Relaxed structures: LiCrSe2

Films of LiCrSe2 with (11-20) faces were cut to different thicknesses. Each has the bulk's composition, and bare surfaces. Indices refer to the conventional cell of the ordered crystal (R-3m). On the cubic axes of the simpler crystal in which Li and Cr aren't told apart, (11-20) is of the type {110}. The in-plane lattice was held at the bulk's, and all atoms relaxed.

LiCrSe2 (R-3m), spin-polarized, relaxed in r2SCAN:
{"group": "R-3m", "cell": {"a": 3.698, "c": 18.807}, "sites": [["Cr", "3b", 0, 0, 0.5], ["Li", "3a", 0, 0, 0], ["Se", "6c", 0, 0, 0.2413]]}

LiCrSe2 (R-3m), spin-polarized, relaxed in r2SCAN+rVV10:
{"group": "R-3m", "cell": {"a": 3.682, "c": 18.665}, "sites": [["Cr", "3b", 0, 0, 0.5], ["Li", "3a", 0, 0, 0], ["Se", "6c", 0, 0, 0.2419]]}

The (11-20) surface of LiCrSe2 (R-3m), 3.7 Å film, spin-polarized, relaxed in r2SCAN:
8
Lattice="6.6226 0.008 0 -2.0723 6.0608 0 0 0 14.8268" pbc="T T F"
Se 1.432 1.213 6.262
Se 3.118 4.856 6.262
Li -1.036 3.03 6.851
Cr 3.311 0.004 7.249
Cr 2.275 3.034 7.577
Li 0 0 7.976
Se 4.154 1.825 8.564
Se 0.396 4.243 8.564

The (11-20) surface of LiCrSe2 (R-3m), 3.7 Å film, spin-polarized, relaxed in PBEsol:
8
Lattice="6.5199 0.0002 0 -2.0472 5.9874 0 0 0 14.8268" pbc="T T F"
Se 1.397 1.173 6.277
Se 3.075 4.815 6.277
Li -1.024 2.994 6.792
Cr 3.26 0 7.272
Cr 2.236 2.994 7.555
Li 0 0 8.034
Se 4.099 1.821 8.55
Se 0.374 4.166 8.55

The (11-20) surface of LiCrSe2 (R-3m), 3.7 Å film, spin-polarized, relaxed in r2SCAN+rVV10:
8
Lattice="6.5746 0.001 0 -2.0636 6.0353 0 0 0 14.8268" pbc="T T F"
Se 1.409 1.207 6.262
Se 3.102 4.829 6.262
Li -1.032 3.018 6.824
Cr 3.287 0.001 7.243
Cr 2.256 3.018 7.584
Li 0 0 8.002
Se 4.134 1.811 8.564
Se 0.377 4.225 8.564

The (11-20) surface of LiCrSe2 (R-3m), 7.3 Å film, spin-polarized, relaxed in r2SCAN:
16
Lattice="6.6226 0.008 0 -2.0723 6.0608 0 0 0 18.4803" pbc="T T F"
Se 1.41 1.506 6.371
Se 3.14 4.563 6.371
Li -1.036 3.03 6.703
Cr 3.311 0.004 6.766
Li 0 0 7.872
Cr 2.275 3.034 8.189
Se 4.312 1.514 8.36
Se 0.238 4.555 8.36
Se 1.274 1.524 10.12
Se 3.276 4.544 10.12
Cr 3.311 0.004 10.292
Li -1.036 3.03 10.608
Cr 2.275 3.034 11.714
Li 0 0 11.778
Se 4.176 1.533 12.11
Se 0.374 4.536 12.11

The (11-20) surface of LiCrSe2 (R-3m), 7.3 Å film, spin-polarized, relaxed in PBEsol:
16
Lattice="6.5199 0.0002 0 -2.0472 5.9874 0 0 0 18.4803" pbc="T T F"
Se 1.41 1.489 6.396
Se 3.062 4.499 6.396
Li -1.024 2.994 6.69
Cr 3.26 0 6.845
Li 0 0 7.913
Cr 2.236 2.994 8.205
Se 4.255 1.51 8.405
Se 0.217 4.477 8.405
Se 1.241 1.484 10.075
Se 3.232 4.504 10.075
Cr 3.26 0 10.275
Li -1.024 2.994 10.567
Cr 2.236 2.994 11.635
Li 0 0 11.79
Se 4.086 1.505 12.084
Se 0.387 4.482 12.084

The (11-20) surface of LiCrSe2 (R-3m), 7.3 Å film, spin-polarized, relaxed in r2SCAN+rVV10:
16
Lattice="6.5746 0.001 0 -2.0636 6.0353 0 0 0 18.4803" pbc="T T F"
Se 1.389 1.498 6.376
Se 3.122 4.538 6.376
Li -1.032 3.018 6.68
Cr 3.287 0.001 6.77
Li 0 0 7.9
Cr 2.256 3.018 8.195
Se 4.29 1.505 8.366
Se 0.221 4.531 8.366
Se 1.253 1.514 10.114
Se 3.258 4.523 10.114
Cr 3.287 0.001 10.286
Li -1.032 3.018 10.58
Cr 2.256 3.018 11.71
Li 0 0 11.8
Se 4.154 1.52 12.105
Se 0.357 4.516 12.105

The (11-20) surface of LiCrSe2 (R-3m), 11.0 Å film, spin-polarized, relaxed in r2SCAN:
24
Lattice="6.6226 0.008 0 -2.0723 6.0608 0 0 0 22.1339" pbc="T T F"
Se 1.402 1.5 6.356
Se 3.148 4.569 6.356
Li -1.036 3.03 6.631
Cr 3.311 0.004 6.734
Li 0 0 7.916
Cr 2.275 3.034 8.186
Se 4.321 1.518 8.325
Se 0.229 4.55 8.325
Se 1.303 1.581 10.122
Se 3.247 4.488 10.122
Cr 3.311 0.004 10.193
Li -1.036 3.03 10.367
Li 0 0 11.767
Cr 2.275 3.034 11.941
Se 4.284 1.458 12.011
Se 0.267 4.611 12.011
Se 1.265 1.52 13.809
Se 3.285 4.549 13.809
Cr 3.311 0.004 13.948
Li -1.036 3.03 14.218
Cr 2.275 3.034 15.4
Li 0 0 15.503
Se 4.184 1.539 15.778
Se 0.366 4.53 15.778

The (11-20) surface of LiCrSe2 (R-3m), 11.0 Å film, spin-polarized, relaxed in PBEsol:
24
Lattice="6.5199 0.0002 0 -2.0472 5.9874 0 0 0 22.1339" pbc="T T F"
Se 1.391 1.481 6.408
Se 3.082 4.506 6.408
Li -1.024 2.994 6.654
Cr 3.26 0 6.834
Li 0 0 7.997
Cr 2.236 2.994 8.212
Se 4.263 1.513 8.391
Se 0.21 4.475 8.391
Se 1.287 1.564 10.12
Se 3.186 4.423 10.12
Cr 3.26 0 10.2
Li -1.024 2.994 10.369
Li 0 0 11.765
Cr 2.236 2.994 11.934
Se 4.21 1.43 12.014
Se 0.263 4.558 12.014
Se 1.233 1.481 13.743
Se 3.239 4.506 13.743
Cr 3.26 0 13.922
Li -1.024 2.994 14.137
Cr 2.236 2.994 15.3
Li 0 0 15.48
Se 4.105 1.513 15.726
Se 0.367 4.475 15.726

The (11-20) surface of LiCrSe2 (R-3m), 11.0 Å film, spin-polarized, relaxed in r2SCAN+rVV10:
24
Lattice="6.5746 0.001 0 -2.0636 6.0353 0 0 0 22.1339" pbc="T T F"
Se 1.38 1.492 6.369
Se 3.131 4.544 6.369
Li -1.032 3.018 6.617
Cr 3.287 0.001 6.745
Li 0 0 7.955
Cr 2.256 3.018 8.198
Se 4.298 1.509 8.338
Se 0.213 4.527 8.338
Se 1.281 1.568 10.124
Se 3.23 4.468 10.124
Cr 3.287 0.001 10.195
Li -1.032 3.018 10.352
Li 0 0 11.782
Cr 2.256 3.018 11.939
Se 4.261 1.451 12.01
Se 0.25 4.586 12.01
Se 1.245 1.51 13.796
Se 3.266 4.527 13.796
Cr 3.287 0.001 13.936
Li -1.032 3.018 14.178
Cr 2.256 3.018 15.389
Li 0 0 15.517
Se 4.162 1.526 15.765
Se 0.349 4.51 15.765

The (11-20) surface of LiCrSe2 (R-3m), 14.6 Å film, spin-polarized, relaxed in r2SCAN:
32
Lattice="6.6226 0.008 0 -2.0723 6.0608 0 0 0 25.7875" pbc="T T F"
Se 1.401 1.499 6.337
Se 3.15 4.57 6.337
Li -1.036 3.03 6.601
Cr 3.311 0.004 6.707
Li 0 0 7.922
Cr 2.275 3.034 8.172
Se 4.317 1.518 8.302
Se 0.233 4.55 8.302
Se 1.299 1.574 10.106
Se 3.252 4.495 10.106
Cr 3.311 0.004 10.159
Li -1.036 3.03 10.289
Li 0 0 11.837
Cr 2.275 3.034 11.938
Se 4.293 1.463 11.977
Se 0.257 4.606 11.977
Cr 3.311 0.004 13.85
Se 1.293 1.575 13.811
Se 3.257 4.493 13.811
Li -1.036 3.03 13.95
Li 0 0 15.499
Cr 2.275 3.034 15.628
Se 4.288 1.465 15.681
Se 0.262 4.604 15.681
Se 1.269 1.52 17.486
Se 3.281 4.549 17.486
Cr 3.311 0.004 17.615
Li -1.036 3.03 17.865
Cr 2.275 3.034 19.08
Li 0 0 19.186
Se 4.186 1.54 19.451
Se 0.365 4.529 19.451

The (11-20) surface of LiCrSe2 (R-3m), 14.6 Å film, spin-polarized, relaxed in PBEsol:
32
Lattice="6.5199 0.0002 0 -2.0472 5.9874 0 0 0 25.7875" pbc="T T F"
Se 1.388 1.479 6.412
Se 3.085 4.509 6.412
Li -1.024 2.994 6.646
Cr 3.26 0 6.828
Li 0 0 8.025
Cr 2.236 2.994 8.22
Se 4.258 1.515 8.387
Se 0.215 4.473 8.387
Se 1.279 1.553 10.128
Se 3.194 4.435 10.128
Cr 3.26 0 10.189
Li -1.024 2.994 10.325
Li 0 0 11.871
Cr 2.236 2.994 11.941
Se 4.219 1.436 11.998
Se 0.254 4.552 11.998
Cr 3.26 0 13.846
Se 1.278 1.558 13.789
Se 3.195 4.43 13.789
Li -1.024 2.994 13.916
Li 0 0 15.463
Cr 2.236 2.994 15.599
Se 4.217 1.441 15.66
Se 0.256 4.547 15.66
Se 1.238 1.479 17.401
Se 3.234 4.508 17.401
Cr 3.26 0 17.567
Li -1.024 2.994 17.762
Cr 2.236 2.994 18.959
Li 0 0 19.141
Se 4.109 1.515 19.376
Se 0.364 4.473 19.376

The (11-20) surface of LiCrSe2 (R-3m), 14.6 Å film, spin-polarized, relaxed in r2SCAN+rVV10:
32
Lattice="6.5746 0.001 0 -2.0636 6.0353 0 0 0 25.7875" pbc="T T F"
Se 1.379 1.492 6.357
Se 3.132 4.545 6.357
Li -1.032 3.018 6.595
Cr 3.287 0.001 6.725
Li 0 0 7.967
Cr 2.256 3.018 8.192
Se 4.294 1.509 8.321
Se 0.217 4.527 8.321
Se 1.277 1.561 10.115
Se 3.234 4.475 10.115
Cr 3.287 0.001 10.168
Li -1.032 3.018 10.285
Li 0 0 11.858
Cr 2.256 3.018 11.942
Se 4.27 1.455 11.982
Se 0.241 4.581 11.982
Cr 3.287 0.001 13.846
Se 1.272 1.563 13.806
Se 3.239 4.473 13.806
Li -1.032 3.018 13.929
Li 0 0 15.502
Cr 2.256 3.018 15.619
Se 4.266 1.458 15.672
Se 0.245 4.579 15.672
Se 1.248 1.51 17.466
Se 3.263 4.527 17.466
Cr 3.287 0.001 17.596
Li -1.032 3.018 17.82
Cr 2.256 3.018 19.063
Li 0 0 19.193
Se 4.164 1.527 19.431
Se 0.347 4.509 19.431
